Relaxed structures: TaFeGe

Films of TaFeGe with (10-10) faces were cut to different thicknesses. Each has the bulk's composition, and bare surfaces. Indices refer to the conventional cell of the ordered crystal (P-62m). The in-plane lattice was held at the bulk's, and all atoms relaxed.

TaFeGe (P-62m), relaxed in PBEsol:
{"group": "P-62m", "cell": {"a": 6.181, "c": 3.729}, "sites": [["Fe", "3g", 0, 0.2398, 0.5], ["Ge", "1a", 0, 0, 0], ["Ge", "2d", "1/3", "2/3", 0.5], ["Ta", "3f", 0, 0.5764, 0]]}

TaFeGe (P-62m), relaxed in r2SCAN:
{"group": "P-62m", "cell": {"a": 6.198, "c": 3.747}, "sites": [["Fe", "3g", 0, 0.2406, 0.5], ["Ge", "1a", 0, 0, 0], ["Ge", "2d", "1/3", "2/3", 0.5], ["Ta", "3f", 0, 0.575, 0]]}

The (10-10) surface of TaFeGe (P-62m), 5.4 Å film, spin-polarized, relaxed in PBEsol:
9
Lattice="3.7291 0 0 0 6.1808 0 0 0 17.535" pbc="T T F"
Ta 0 4.387 6.744
Ge 1.865 0.096 6.757
Fe 1.865 2.507 7.325
Ta 0 0.226 8.767
Ge 0 2.834 8.767
Fe 1.865 4.593 8.767
Fe 1.865 2.507 10.21
Ge 1.865 0.096 10.778
Ta 0 4.387 10.791

The (10-10) surface of TaFeGe (P-62m), 5.4 Å film, spin-polarized, relaxed in r2SCAN (doubtful):
9
Lattice="3.7473 0 0 0 6.1986 0 0 0 17.535" pbc="T T F"
Ta 0 4.41 6.676
Ge 1.874 0.054 6.781
Fe 1.874 2.47 7.225
Ta 0 0.35 8.767
Ge 0 2.938 8.767
Fe 1.874 4.541 8.767
Fe 1.874 2.47 10.31
Ge 1.874 0.054 10.754
Ta 0 4.41 10.859

The (10-10) surface of TaFeGe (P-62m), 10.7 Å film, spin-polarized, relaxed in PBEsol:
18
Lattice="3.7291 0 0 0 6.1808 0 0 0 22.8874" pbc="T T F"
Ge 1.865 0.039 6.632
Ta 0 4.335 6.844
Fe 1.865 2.342 7.515
Ta 0 0.459 8.558
Fe 1.865 4.564 8.615
Ge 0 3.03 9.02
Fe 1.865 2.353 10.203
Ge 1.865 0.002 10.39
Ta 0 4.507 11.207
Ta 0 1.417 11.681
Ge 1.865 3.093 12.498
Fe 1.865 5.443 12.684
Ge 0 6.12 13.867
Fe 1.865 1.474 14.272
Ta 0 3.549 14.33
Fe 1.865 5.433 15.373
Ta 0 1.245 16.044
Ge 1.865 3.13 16.255

The (10-10) surface of TaFeGe (P-62m), 10.7 Å film, spin-polarized, relaxed in r2SCAN (doubtful):
18
Lattice="3.7473 0 0 0 6.1986 0 0 0 22.8874" pbc="T T F"
Ge 1.874 0.056 6.588
Ta 0 4.396 6.634
Fe 1.874 2.422 7.229
Ta 0 0.429 8.554
Fe 1.874 4.562 8.605
Ge 0 3.015 8.803
Fe 1.874 2.374 10.138
Ge 1.874 0.007 10.409
Ta 0 4.432 11.076
Ta 0 1.333 11.812
Ge 1.874 3.106 12.479
Fe 1.874 5.474 12.749
Ge 0 6.114 14.084
Fe 1.874 1.463 14.282
Ta 0 3.529 14.333
Fe 1.874 5.521 15.658
Ta 0 1.297 16.254
Ge 1.874 3.155 16.299

The (10-10) surface of TaFeGe (P-62m), 16.1 Å film, spin-polarized, relaxed in PBEsol:
27
Lattice="3.7291 0 0 0 6.1808 0 0 0 28.2399" pbc="T T F"
Ge 1.865 0.023 6.66
Ta 0 4.323 6.814
Fe 1.865 2.353 7.475
Ta 0 0.39 8.601
Fe 1.865 4.553 8.652
Ge 0 2.974 8.96
Fe 1.865 2.338 10.154
Ge 1.865 0.005 10.46
Ta 0 4.463 11.09
Ta 0 1.347 11.793
Ge 1.865 3.125 12.362
Fe 1.865 5.485 12.831
Ge 0 0.077 14.12
Fe 1.865 1.526 14.12
Ta 0 3.628 14.12
Fe 1.865 5.485 15.408
Ge 1.865 3.125 15.877
Ta 0 1.347 16.446
Ta 0 4.463 17.15
Ge 1.865 0.005 17.78
Fe 1.865 2.338 18.086
Ge 0 2.974 19.28
Ta 0 0.39 19.639
Fe 1.865 4.553 19.588
Fe 1.865 2.353 20.765
Ta 0 4.323 21.426
Ge 1.865 0.023 21.58

The (10-10) surface of TaFeGe (P-62m), 16.1 Å film, spin-polarized, relaxed in r2SCAN (doubtful):
27
Lattice="3.7473 0 0 0 6.1986 0 0 0 28.2399" pbc="T T F"
Ge 1.874 0.063 6.473
Ta 0 4.408 6.503
Fe 1.874 2.43 7.084
Ta 0 0.425 8.446
Fe 1.874 4.557 8.481
Ge 0 3.006 8.652
Fe 1.874 2.358 9.995
Ge 1.874 6.184 10.308
Ta 0 4.393 10.917
Ta 0 1.286 11.735
Ge 1.874 3.107 12.302
Fe 1.874 5.504 12.696
Ge 0 0.016 14.12
Fe 1.874 1.523 14.12
Ta 0 3.597 14.12
Fe 1.874 5.504 15.544
Ge 1.874 3.107 15.938
Ta 0 1.286 16.505
Ta 0 4.393 17.323
Ge 1.874 6.184 17.932
Fe 1.874 2.358 18.245
Ge 0 3.006 19.588
Ta 0 0.425 19.794
Fe 1.874 4.557 19.759
Fe 1.874 2.43 21.156
Ta 0 4.408 21.737
Ge 1.874 0.063 21.766

The (10-10) surface of TaFeGe (P-62m), 21.4 Å film, spin-polarized, relaxed in PBEsol:
36
Lattice="3.7291 0 0 0 6.1808 0 0 0 33.5923" pbc="T T F"
Ge 1.865 0.012 6.658
Ta 0 4.312 6.822
Fe 1.865 2.339 7.481
Ta 0 0.39 8.595
Fe 1.865 4.539 8.649
Ge 0 2.968 8.971
Fe 1.865 2.328 10.166
Ge 1.865 6.172 10.447
Ta 0 4.459 11.106
Ta 0 1.351 11.763
Ge 1.865 3.112 12.384
Fe 1.865 5.47 12.807
Ge 0 0.049 14.071
Fe 1.865 1.514 14.141
Ta 0 3.608 14.15
Fe 1.865 5.469 15.379
Ge 1.865 3.12 15.927
Ta 0 1.324 16.362
Ta 0 4.415 17.231
Ge 1.865 0.029 17.665
Fe 1.865 2.378 18.213
Ta 0 0.517 19.443
Ge 0 3.14 19.521
Fe 1.865 4.604 19.451
Fe 1.865 2.38 20.785
Ge 1.865 0.021 21.208
Ta 0 4.442 21.829
Ta 0 1.369 22.487
Ge 1.865 3.082 23.145
Fe 1.865 5.419 23.427
Ge 0 6.058 24.622
Fe 1.865 1.449 24.943
Ta 0 3.48 24.998
Fe 1.865 5.429 26.111
Ta 0 1.222 26.771
Ge 1.865 3.103 26.935

The (10-10) surface of TaFeGe (P-62m), 21.4 Å film, spin-polarized, relaxed in r2SCAN (doubtful):
36
Lattice="3.7473 0 0 0 6.1986 0 0 0 33.5923" pbc="T T F"
Ge 1.874 0.067 6.348
Ta 0 4.409 6.377
Fe 1.874 2.433 6.959
Ta 0 0.422 8.324
Fe 1.874 4.558 8.354
Ge 0 3.003 8.527
Fe 1.874 2.359 9.873
Ge 1.874 6.182 10.187
Ta 0 4.388 10.793
Ta 0 1.284 11.611
Ge 1.874 3.107 12.185
Fe 1.874 5.504 12.574
Ge 0 0.012 13.991
Fe 1.874 1.52 14
Ta 0 3.59 14.011
Fe 1.874 5.484 15.404
Ge 1.874 3.093 15.839
Ta 0 1.271 16.363
Ta 0 4.371 17.23
Ge 1.874 6.192 17.753
Fe 1.874 2.385 18.188
Ta 0 0.491 19.581
Ge 0 3.111 19.601
Fe 1.874 4.619 19.592
Fe 1.874 2.404 21.018
Ge 1.874 0.008 21.408
Ta 0 4.384 21.981
Ta 0 1.289 22.799
Ge 1.874 3.083 23.405
Fe 1.874 5.459 23.719
Ge 0 6.103 25.065
Fe 1.874 1.459 25.239
Ta 0 3.521 25.268
Fe 1.874 5.533 26.633
Ta 0 1.31 27.215
Ge 1.874 3.166 27.244
